Relaxed structures: WNb2S4Se2

Biaxial strain was applied to WNb2S4Se2 in the (0001) plane. Positive strain is tensile. Indices refer to the conventional cell of the ordered crystal (P3m1). The atoms and the rest of the lattice relaxed, so that the only stress is the imposed one.

WNb2S4Se2 (P3m1), +1.5% biaxial strain in the (0001) plane, relaxed in r2SCAN+D3(BJ) (VASP):
{"group": "P3m1", "cell": {"a": 3.371, "c": 19.052}, "sites": [["Nb", "1a", 0, 0, 0.9984], ["Nb", "1b", "1/3", "2/3", 0.316], ["S", "1a", 0, 0, 0.2357], ["S", "1a", 0, 0, 0.3971], ["S", "1b", "1/3", "2/3", 0.079], ["S", "1b", "1/3", "2/3", 0.9176], ["Se", "1b", "1/3", "2/3", 0.5576], ["Se", "1b", "1/3", "2/3", 0.7296], ["W", "1a", 0, 0, 0.6436]]}

WNb2S4Se2 (P3m1), +1.5% biaxial strain in the (0001) plane, relaxed in rev-vdW-DF2 (VASP):
{"group": "P3m1", "cell": {"a": 3.366, "c": 19.035}, "sites": [["Nb", "1a", 0, 0, 0.9986], ["Nb", "1b", "1/3", "2/3", 0.316], ["S", "1a", 0, 0, 0.2348], ["S", "1a", 0, 0, 0.3979], ["S", "1b", "1/3", "2/3", 0.0801], ["S", "1b", "1/3", "2/3", 0.917], ["Se", "1b", "1/3", "2/3", 0.5561], ["Se", "1b", "1/3", "2/3", 0.7307], ["W", "1a", 0, 0, 0.6434]]}

WNb2S4Se2 (P3m1), +3% biaxial strain in the (0001) plane, relaxed in r2SCAN+D3(BJ) (VASP):
{"group": "P3m1", "cell": {"a": 3.421, "c": 18.961}, "sites": [["Nb", "1a", 0, 0, 0.9988], ["Nb", "1b", "1/3", "2/3", 0.3159], ["S", "1a", 0, 0, 0.2361], ["S", "1a", 0, 0, 0.3966], ["S", "1b", "1/3", "2/3", 0.0789], ["S", "1b", "1/3", "2/3", 0.9183], ["Se", "1b", "1/3", "2/3", 0.5578], ["Se", "1b", "1/3", "2/3", 0.7288], ["W", "1a", 0, 0, 0.6433]]}

WNb2S4Se2 (P3m1), +3% biaxial strain in the (0001) plane, relaxed in rev-vdW-DF2 (VASP):
{"group": "P3m1", "cell": {"a": 3.416, "c": 18.93}, "sites": [["Nb", "1a", 0, 0, 0.999], ["Nb", "1b", "1/3", "2/3", 0.3159], ["S", "1a", 0, 0, 0.2353], ["S", "1a", 0, 0, 0.3976], ["S", "1b", "1/3", "2/3", 0.08], ["S", "1b", "1/3", "2/3", 0.9177], ["Se", "1b", "1/3", "2/3", 0.5562], ["Se", "1b", "1/3", "2/3", 0.7299], ["W", "1a", 0, 0, 0.643]]}

WNb2S4Se2 (P3m1), +4.5% biaxial strain in the (0001) plane, relaxed in r2SCAN+D3(BJ) (VASP):
{"group": "P3m1", "cell": {"a": 3.47, "c": 18.868}, "sites": [["Nb", "1a", 0, 0, 0.9993], ["Nb", "1b", "1/3", "2/3", 0.3156], ["S", "1a", 0, 0, 0.2364], ["S", "1a", 0, 0, 0.3961], ["S", "1b", "1/3", "2/3", 0.079], ["S", "1b", "1/3", "2/3", 0.9191], ["Se", "1b", "1/3", "2/3", 0.558], ["Se", "1b", "1/3", "2/3", 0.7281], ["W", "1a", 0, 0, 0.643]]}

WNb2S4Se2 (P3m1), +4.5% biaxial strain in the (0001) plane, relaxed in rev-vdW-DF2 (VASP):
{"group": "P3m1", "cell": {"a": 3.466, "c": 18.8}, "sites": [["Nb", "1a", 0, 0, 0.9993], ["Nb", "1b", "1/3", "2/3", 0.3156], ["S", "1a", 0, 0, 0.2354], ["S", "1a", 0, 0, 0.3971], ["S", "1b", "1/3", "2/3", 0.08], ["S", "1b", "1/3", "2/3", 0.9183], ["Se", "1b", "1/3", "2/3", 0.5565], ["Se", "1b", "1/3", "2/3", 0.7295], ["W", "1a", 0, 0, 0.6429]]}

WNb2S4Se2 (P3m1), +4.5% biaxial strain in the (0001) plane, other dimensions held, relaxed in r2SCAN+D3(BJ) (VASP):
{"group": "P3m1", "cell": {"a": 3.47, "c": 19.14}, "sites": [["Nb", "1a", 0, 0, 0.9997], ["Nb", "1b", "1/3", "2/3", 0.3158], ["S", "1a", 0, 0, 0.2375], ["S", "1a", 0, 0, 0.3953], ["S", "1b", "1/3", "2/3", 0.0784], ["S", "1b", "1/3", "2/3", 0.9205], ["Se", "1b", "1/3", "2/3", 0.5585], ["Se", "1b", "1/3", "2/3", 0.7264], ["W", "1a", 0, 0, 0.6424]]}

WNb2S4Se2 (P3m1), +4.5% biaxial strain in the (0001) plane, other dimensions held, relaxed in rev-vdW-DF2 (VASP):
{"group": "P3m1", "cell": {"a": 3.466, "c": 19.137}, "sites": [["Nb", "1a", 0, 0, 0.9999], ["Nb", "1b", "1/3", "2/3", 0.3159], ["S", "1a", 0, 0, 0.2369], ["S", "1a", 0, 0, 0.3961], ["S", "1b", "1/3", "2/3", 0.0793], ["S", "1b", "1/3", "2/3", 0.92], ["Se", "1b", "1/3", "2/3", 0.5571], ["Se", "1b", "1/3", "2/3", 0.7273], ["W", "1a", 0, 0, 0.6421]]}
